Relaxed structures: WSn3S8

Biaxial strain was applied to WSn3S8 in the (0001) plane. Positive strain is tensile. Indices refer to the conventional cell of the ordered crystal (R-3m). On the cubic axes of the simpler crystal in which Sn and W aren't told apart, (0001) is of the type {111}. The atoms and the rest of the lattice relaxed, so that the only stress is the imposed one.

WSn3S8 (R-3m), -0.8% biaxial strain in the (0001) plane, relaxed in PBE (VASP):
{"group": "R-3m", "cell": {"a": 7.446, "c": 17.924}, "sites": [["S", "6c", 0, 0, 0.2493], ["S", "18h", 0.0245, 0.5122, 0.2436], ["Sn", "9e", 0, 0.5, 0], ["W", "3b", 0, 0, 0.5]]}

WSn3S8 (R-3m), -1.6% biaxial strain in the (0001) plane, relaxed in PBE (VASP):
{"group": "R-3m", "cell": {"a": 7.386, "c": 17.977}, "sites": [["S", "6c", 0, 0, 0.2491], ["S", "18h", 0.0223, 0.5111, 0.2436], ["Sn", "9e", 0, 0.5, 0], ["W", "3b", 0, 0, 0.5]]}

WSn3S8 (R-3m), -2.4% biaxial strain in the (0001) plane, relaxed in PBE (VASP):
{"group": "R-3m", "cell": {"a": 7.326, "c": 18.028}, "sites": [["S", "6c", 0, 0, 0.2489], ["S", "18h", 0.02, 0.51, 0.2435], ["Sn", "9e", 0, 0.5, 0], ["W", "3b", 0, 0, 0.5]]}

WSn3S8 (R-3m), -2.4% biaxial strain in the (0001) plane, other dimensions held, relaxed in PBE (VASP):
{"group": "R-3m", "cell": {"a": 7.326, "c": 17.879}, "sites": [["S", "6c", 0, 0, 0.2481], ["S", "18h", 0.0192, 0.5096, 0.2435], ["Sn", "9e", 0, 0.5, 0], ["W", "3b", 0, 0, 0.5]]}
